Computed properties of LaSr4 (R-3m)

This crystal was built from BaSr4 (R-3m) by replacing Ba by La.

Structure relaxed by r2SCAN in the program VASP. Relaxed separately: PBEsol (VASP) and the machine-learned potential PET-OMAD-S.

Computing times, on virtual CPUs of a shared Intel Xeon server
Method | k-points | One run
r2SCAN (VASP) | 9×9×9 | 4.9 min on 6 CPUs
PBEsol (VASP) | 9×9×9 | 4.1 min on 6 CPUs
PET-OMAD-S | n/a | under 1 s on 1 CPU
One run is the wall time to compute the 5-atom cell from scratch, at fixed geometry with those k-points, plus any analysis of its bands, orbitals and charges, which differs between methods.

The density of states is a broadened average over interpolated bands, and can be 20% or more from the value at the Fermi level itself.

Trigonal, R-3m (No. 166, hexagonal axes), with a = 4.153 Å, c = 51.955 Å
Sr 6c (0, 0, 0.3968), 6c (0, 0, 0.2010)
La 3a (0, 0, 0)

Method | Formation energy (eV/atom) | Volume per atom (Å³) | Bulk modulus (GPa) | Density of states at E_F (states/eV per atom)
r2SCAN | 0.092 | 51.74 | n/a | 1.60
PBEsol | 0.088 | 47.20 | n/a | 1.46
PET-OMAD-S | 0.107 | 47.23 | 14 | n/a

It has no band gap in r2SCAN, and the states at the Fermi level are mainly La d and Sr d.

At 0 K, PET-OMAD-S finds a vibration that is very soft or unstable. In r2SCAN it is unstable against its elements.